Relaxed structures: MnCo3Ga4

In MnCo3Ga4, every Mn atom was replaced by Ti, V or Fe. Each began in the structure of MnCo3Ga4, and the atoms and the lattice relaxed within its symmetry.

MnCo3Ga4 (P4/mmm), spin-polarized, relaxed in rVV10 (VASP):
{"group": "P4/mmm", "cell": {"a": 2.837, "c": 12.411}, "sites": [["Co", "1b", 0, 0, 0.5], ["Co", "2g", 0, 0, 0.2594], ["Ga", "2h", 0.5, 0.5, 0.1366], ["Ga", "2h", 0.5, 0.5, 0.3791], ["Mn", "1a", 0, 0, 0]]}

MnCo3Ga4 (P4/mmm), spin-polarized, relaxed in SCAN+rVV10 (VASP):
{"group": "P4/mmm", "cell": {"a": 2.826, "c": 11.988}, "sites": [["Co", "1b", 0, 0, 0.5], ["Co", "2g", 0, 0, 0.2607], ["Ga", "2h", 0.5, 0.5, 0.1426], ["Ga", "2h", 0.5, 0.5, 0.3806], ["Mn", "1a", 0, 0, 0]]}

TiCo3Ga4 (P4/mmm), relaxed in PBEsol (our DFT code):
{"group": "P4/mmm", "cell": {"a": 2.813, "c": 12.5}, "sites": [["Co", "1b", 0, 0, 0.5], ["Co", "2g", 0, 0, 0.2703], ["Ga", "2h", 0.5, 0.5, 0.1521], ["Ga", "2h", 0.5, 0.5, 0.3839], ["Ti", "1a", 0, 0, 0]]}

TiCo3Ga4 (P4/mmm), relaxed in HSE06 (our DFT code):
{"group": "P4/mmm", "cell": {"a": 2.803, "c": 12.691}, "sites": [["Co", "1b", 0, 0, 0.5], ["Co", "2g", 0, 0, 0.2736], ["Ga", "2h", 0.5, 0.5, 0.1541], ["Ga", "2h", 0.5, 0.5, 0.3853], ["Ti", "1a", 0, 0, 0]]}

TiCo3Ga4 (P4/mmm), relaxed in HISS (our DFT code):
{"group": "P4/mmm", "cell": {"a": 2.783, "c": 12.654}, "sites": [["Co", "1b", 0, 0, 0.5], ["Co", "2g", 0, 0, 0.2744], ["Ga", "2h", 0.5, 0.5, 0.1555], ["Ga", "2h", 0.5, 0.5, 0.3857], ["Ti", "1a", 0, 0, 0]]}

VCo3Ga4 (P4/mmm), relaxed in PBEsol (our DFT code):
{"group": "P4/mmm", "cell": {"a": 2.799, "c": 12.248}, "sites": [["Co", "1b", 0, 0, 0.5], ["Co", "2g", 0, 0, 0.2641], ["Ga", "2h", 0.5, 0.5, 0.1449], ["Ga", "2h", 0.5, 0.5, 0.3814], ["V", "1a", 0, 0, 0]]}

VCo3Ga4 (P4/mmm), relaxed in HSE06 (our DFT code):
{"group": "P4/mmm", "cell": {"a": 2.799, "c": 12.276}, "sites": [["Co", "1b", 0, 0, 0.5], ["Co", "2g", 0, 0, 0.2665], ["Ga", "2h", 0.5, 0.5, 0.1456], ["Ga", "2h", 0.5, 0.5, 0.382], ["V", "1a", 0, 0, 0]]}

VCo3Ga4 (P4/mmm), relaxed in HISS (our DFT code):
{"group": "P4/mmm", "cell": {"a": 2.776, "c": 12.246}, "sites": [["Co", "1b", 0, 0, 0.5], ["Co", "2g", 0, 0, 0.2675], ["Ga", "2h", 0.5, 0.5, 0.1468], ["Ga", "2h", 0.5, 0.5, 0.3825], ["V", "1a", 0, 0, 0]]}

FeCo3Ga4 (P4/mmm), spin-polarized, relaxed in rVV10 (VASP) (doubtful):
{"group": "P4/mmm", "cell": {"a": 2.836, "c": 12.285}, "sites": [["Co", "1b", 0, 0, 0.5], ["Co", "2g", 0, 0, 0.2562], ["Fe", "1a", 0, 0, 0], ["Ga", "2h", 0.5, 0.5, 0.1329], ["Ga", "2h", 0.5, 0.5, 0.378]]}

FeCo3Ga4 (P4/mmm), spin-polarized, relaxed in HISS (our DFT code) (doubtful):
{"group": "P4/mmm", "cell": {"a": 2.931, "c": 12.421}, "sites": [["Co", "1b", 0, 0, 0.5], ["Co", "2g", 0, 0, 0.2538], ["Fe", "1a", 0, 0, 0], ["Ga", "2h", 0.5, 0.5, 0.1434], ["Ga", "2h", 0.5, 0.5, 0.3735]]}

TiCo3Ga4 (P4/mmm), held on the lattice of MnCo3Ga4, relaxed in r2SCAN (our DFT code) (doubtful: a control may not isolate what it is meant to, or may not be quite as described):
{"group": "P4/mmm", "cell": {"a": 2.887, "c": 11.692}, "sites": [["Co", "1b", 0, 0, 0.5], ["Co", "2g", 0, 0, 0.2676], ["Ga", "2h", 0.5, 0.5, 0.1508], ["Ga", "2h", 0.5, 0.5, 0.3827], ["Ti", "1a", 0, 0, 0]]}

TiCo3Ga4 (P4/mmm), held on the lattice of MnCo3Ga4, relaxed in PBEsol (our DFT code):
{"group": "P4/mmm", "cell": {"a": 2.787, "c": 12.123}, "sites": [["Co", "1b", 0, 0, 0.5], ["Co", "2g", 0, 0, 0.2685], ["Ga", "2h", 0.5, 0.5, 0.1505], ["Ga", "2h", 0.5, 0.5, 0.3832], ["Ti", "1a", 0, 0, 0]]}

TiCo3Ga4 (P4/mmm), held on the lattice of MnCo3Ga4, relaxed in HSE06 (our DFT code) (doubtful: a control may not isolate what it is meant to, or may not be quite as described):
{"group": "P4/mmm", "cell": {"a": 2.921, "c": 12.148}, "sites": [["Co", "1b", 0, 0, 0.5], ["Co", "2g", 0, 0, 0.271], ["Ga", "2h", 0.5, 0.5, 0.1527], ["Ga", "2h", 0.5, 0.5, 0.3837], ["Ti", "1a", 0, 0, 0]]}

TiCo3Ga4 (P4/mmm), held on the lattice of MnCo3Ga4, relaxed in HISS (our DFT code):
{"group": "P4/mmm", "cell": {"a": 2.998, "c": 11.868}, "sites": [["Co", "1b", 0, 0, 0.5], ["Co", "2g", 0, 0, 0.2702], ["Ga", "2h", 0.5, 0.5, 0.153], ["Ga", "2h", 0.5, 0.5, 0.383], ["Ti", "1a", 0, 0, 0]]}
